Computed properties of Mg3Zn3S2Te3Se (Cm)

Mg3Zn3S2Te3Se was derived from Mg3Zn3S2Te4 (Cm; itself made from ZnTe by substitution) by replacing 25% of the Te by Se in an ordered pattern.

How was it computed?
The DFT code relaxed the cell in r2SCAN, with the DFT code's soft PAW datasets, plane waves to 500 eV, Gaussian smearing of 0.02 eV. A copy was also relaxed with the hybrid HSE06.

Computing times, on virtual CPUs of a shared Intel Xeon server
Method | k-points | One run
r2SCAN | 6×3×6 | 3.1 min on 2 CPUs
DD-RSH-CAM | 3×2×3 | 2.6 min on 2 CPUs
HSE06 | 4×2×4 | 4.4 min on 2 CPUs
One run is the wall time to compute the 12-atom cell from scratch, at fixed geometry with those k-points, plus any analysis of its bands, orbitals and charges, which differs between methods. One run of DD-RSH-CAM leaves out the run for its permittivity. Semilocal runs correct the energies, forces and stresses of HSE06 for a coarse k-mesh, and a single run's time leaves them out.

Spin-orbit coupling is left out of the properties listed below, though the crystal holds Te. The formation energy's elemental references include the S8 molecule. The HSE06 k-mesh is coarse, which can put its gap about 0.05 eV off.

Where are the atoms?
data_Mg3Zn3S2Te3Se
_symmetry_space_group_name_H-M 'Cm'
_symmetry_Int_Tables_number 8
_cell_length_a 18.244
_cell_length_b 4.208
_cell_length_c 8.484
_cell_angle_alpha 90
_cell_angle_beta 103.5
_cell_angle_gamma 90
loop_
_atom_site_label
_atom_site_fract_x
_atom_site_fract_y
_atom_site_fract_z
Mg1 0.4814 0 0.2428
Mg2 0.1891 0 0.5821
Mg3 0.5009 0 0.7478
S1 0.9059 0 0.2049
S2 0.2586 0 0.3606
Zn1 0.8283 0 0.9393
Zn2 0.1766 0 0.101
Zn3 0.8263 0 0.3888
Se1 0.2536 0 0.8948
Te1 0.5884 0 0.0559
Te2 0.5897 0 0.5324
Te3 0.9013 0 0.6997

What does the calculation predict?
Property | Method and value
Band gap (eV) | r2SCAN gives 2.03, HSE06 gives 2.39
Formation energy (eV/atom) | r2SCAN gives −0.971, HSE06 gives −0.963
Volume per atom (Å³) | r2SCAN gives 26.39, HSE06 gives 26.60
Mean static permittivity | r2SCAN gives 8.7

In r2SCAN the gap is nearly direct; the valence edge is mainly Te p. PBEsol in a DFT program disagrees on the band gap, giving 1.42 eV.

What is known of its stability?
At 0 K, r2SCAN finds no imaginary vibration at the zone centre. Its r2SCAN energy of mixing from Mg3Zn3S2Te4 and Mg3Zn3S2Se4 in the Cm structure is +17 meV/atom.